Relaxed structures: Ga3P2As

One point defect at a time was put into Ga3P2As: As-on-Ga antisite (site 4 of 6); Ga interstitial. The perfect cell has 48 atoms. Its lattice was held, and the atoms relaxed.

A neutral As-on-Ga antisite (site 4 of 6) in Ga3P2As (P3m1), 48-atom cell, relaxed in r2SCAN:
{"group": "P3m1", "cell": {"a": 7.784, "c": 19.271}, "sites": [["As", "1a", 0, 0, 0.5338], ["As", "1a", 0, 0, 0.6695], ["As", "1a", 0, 0, 0.8764], ["As", "3d", 0.0002, 0.5001, 0.5407], ["As", "3d", 0.5008, 0.0016, 0.8785], ["Ga", "1a", 0, 0, 0.004], ["Ga", "1a", 0, 0, 0.3319], ["Ga", "1c", "2/3", "1/3", 0.1682], ["Ga", "1c", "2/3", "1/3", 0.4948], ["Ga", "1c", "2/3", "1/3", 0.8319], ["Ga", "3d", 0.1664, 0.3328, 0.168], ["Ga", "3d", 0.1682, 0.3364, 0.4935], ["Ga", "3d", 0.1684, 0.3369, 0.8334], ["Ga", "3d", 0.5002, 0.0003, 0.3308], ["Ga", "3d", 0.5002, 0.0005, 0.0056], ["Ga", "3d", 0.5004, 0.0007, 0.6681], ["P", "1a", 0, 0, 0.2088], ["P", "1c", "2/3", "1/3", 0.0455], ["P", "1c", "2/3", "1/3", 0.3719], ["P", "1c", "2/3", "1/3", 0.7088], ["P", "3d", 0.1664, 0.3328, 0.0449], ["P", "3d", 0.1674, 0.3347, 0.371], ["P", "3d", 0.1744, 0.3489, 0.7117], ["P", "3d", 0.5, 0.0001, 0.2081]]}

A neutral As-on-Ga antisite (site 4 of 6) in Ga3P2As (P3m1), 48-atom cell, relaxed in PBEsol:
{"group": "P3m1", "cell": {"a": 7.767, "c": 19.22}, "sites": [["As", "1a", 0, 0, 0.5347], ["As", "1a", 0, 0, 0.6698], ["As", "1a", 0, 0, 0.8762], ["As", "3d", 0, 0.5, 0.5406], ["As", "3d", 0.5009, 0.0017, 0.8786], ["Ga", "1a", 0, 0, 0.004], ["Ga", "1a", 0, 0, 0.3319], ["Ga", "1c", "2/3", "1/3", 0.1683], ["Ga", "1c", "2/3", "1/3", 0.4945], ["Ga", "1c", "2/3", "1/3", 0.8318], ["Ga", "3d", 0.1663, 0.3327, 0.168], ["Ga", "3d", 0.1681, 0.3363, 0.4935], ["Ga", "3d", 0.1685, 0.337, 0.8332], ["Ga", "3d", 0.5002, 0.0003, 0.3308], ["Ga", "3d", 0.5002, 0.0005, 0.0058], ["Ga", "3d", 0.5005, 0.001, 0.668], ["P", "1a", 0, 0, 0.2088], ["P", "1c", "2/3", "1/3", 0.0456], ["P", "1c", "2/3", "1/3", 0.3717], ["P", "1c", "2/3", "1/3", 0.7087], ["P", "3d", 0, 0.5, 0.2081], ["P", "3d", 0.1663, 0.3327, 0.045], ["P", "3d", 0.1673, 0.3345, 0.371], ["P", "3d", 0.1743, 0.3486, 0.7115]]}

A neutral Ga interstitial in Ga3P2As (P3m1), 48-atom cell, relaxed in r2SCAN:
{"group": "P3m1", "cell": {"a": 7.784, "c": 19.271}, "sites": [["As", "1b", "1/3", "2/3", 0.5403], ["As", "1b", "1/3", "2/3", 0.8786], ["As", "3d", 0.3215, 0.1608, 0.876], ["As", "3d", 0.3343, 0.1671, 0.5393], ["Ga", "1a", 0, 0, 0.174], ["Ga", "1a", 0, 0, 0.4947], ["Ga", "1a", 0, 0, 0.8207], ["Ga", "1b", "1/3", "2/3", 0.0069], ["Ga", "1b", "1/3", "2/3", 0.3321], ["Ga", "1b", "1/3", "2/3", 0.6672], ["Ga", "1c", "2/3", "1/3", 0.9382], ["Ga", "3d", 0.0005, 0.5003, 0.4943], ["Ga", "3d", 0.0006, 0.5003, 0.1702], ["Ga", "3d", 0.0046, 0.5023, 0.8297], ["Ga", "3d", 0.3238, 0.1619, 0.0092], ["Ga", "3d", 0.3337, 0.1668, 0.3327], ["Ga", "3d", 0.3363, 0.1681, 0.6659], ["P", "1a", 0, 0, 0.0513], ["P", "1a", 0, 0, 0.3722], ["P", "1a", 0, 0, 0.7015], ["P", "1b", "1/3", "2/3", 0.2096], ["P", "3d", 0.0005, 0.5003, 0.3722], ["P", "3d", 0.0022, 0.5011, 0.0467], ["P", "3d", 0.3346, 0.1673, 0.2101], ["P", "3d", 0.5, 0.0001, 0.7077]]}

A neutral Ga interstitial in Ga3P2As (P3m1), 48-atom cell, relaxed in PBEsol:
{"group": "P3m1", "cell": {"a": 7.767, "c": 19.22}, "sites": [["As", "1b", "1/3", "2/3", 0.5406], ["As", "1b", "1/3", "2/3", 0.8788], ["As", "3d", 0.32, 0.16, 0.8764], ["As", "3d", 0.3345, 0.1672, 0.5392], ["Ga", "1a", 0, 0, 0.1751], ["Ga", "1a", 0, 0, 0.4946], ["Ga", "1a", 0, 0, 0.8196], ["Ga", "1b", "1/3", "2/3", 0.007], ["Ga", "1b", "1/3", "2/3", 0.3317], ["Ga", "1b", "1/3", "2/3", 0.6677], ["Ga", "1c", "2/3", "1/3", 0.9387], ["Ga", "3d", 0.0003, 0.5002, 0.1699], ["Ga", "3d", 0.0009, 0.5004, 0.494], ["Ga", "3d", 0.0038, 0.5019, 0.8302], ["Ga", "3d", 0.3222, 0.1611, 0.0092], ["Ga", "3d", 0.3338, 0.1669, 0.3327], ["Ga", "3d", 0.3372, 0.1686, 0.666], ["P", "1a", 0, 0, 0.0524], ["P", "1a", 0, 0, 0.3719], ["P", "1a", 0, 0, 0.7005], ["P", "1b", "1/3", "2/3", 0.2091], ["P", "3d", 0.0008, 0.5004, 0.3719], ["P", "3d", 0.0011, 0.5005, 0.0463], ["P", "3d", 0.3351, 0.1676, 0.21], ["P", "3d", 0.5001, 0.0001, 0.708]]}
